Tetragonal La2CuGa from first principles

This crystal was modelled from La2CuAl (P4/mmm; itself made from MnZn by substitution) by replacing Al by Ga.

VASP relaxed the cell in PBE, with PBE PAW potentials (Cu, Ga_d, La), a 500 eV cutoff, Gaussian smearing of 0.1 eV. A copy was also relaxed with the machine-learned potential MACE-MPA-0.

Computing times, on virtual CPUs of a shared server
Method | k-points | One run
PBE (VASP) | 10×10×5 | 5.2 min on 1 CPU
MACE-MPA-0 | n/a | under 1 s on 1 CPU
One run is the wall time to compute the 4-atom cell from scratch, at fixed geometry with those k-points, plus any analysis of its bands, orbitals and charges, which differs between methods.

The density of states is a broadened average over interpolated bands, and can be 20% or more from the value at the Fermi level itself. The Fermi velocity is from interpolated bands, which at times puts it 10 to 20% too low.

data_La2CuGa
_symmetry_space_group_name_H-M 'P4/mmm'
_symmetry_Int_Tables_number 123
_cell_length_a 3.681
_cell_length_b 3.681
_cell_length_c 7.603
_cell_angle_alpha 90
_cell_angle_beta 90
_cell_angle_gamma 90
loop_
_atom_site_label
_atom_site_fract_x
_atom_site_fract_y
_atom_site_fract_z
Ga1 0.5 0.5 0.5
Cu1 0.5 0.5 0
La1 0 0 0.244

Formation energy (eV/atom): PBE gives −0.352, MACE-MPA-0 gives −0.361
Volume per atom (Å³): PBE gives 25.75, MACE-MPA-0 gives 25.51
Bulk modulus (GPa): MACE-MPA-0 gives 48
Density of states at E_F (states/eV per atom): PBE gives 0.94
Mean Fermi velocity (10⁵ m/s): PBE gives 3.1

It has no band gap in PBE.

At 0 K, MACE-MPA-0 finds it unstable, with imaginary vibration in a supercell of 16 atoms (down to 34i cm⁻¹).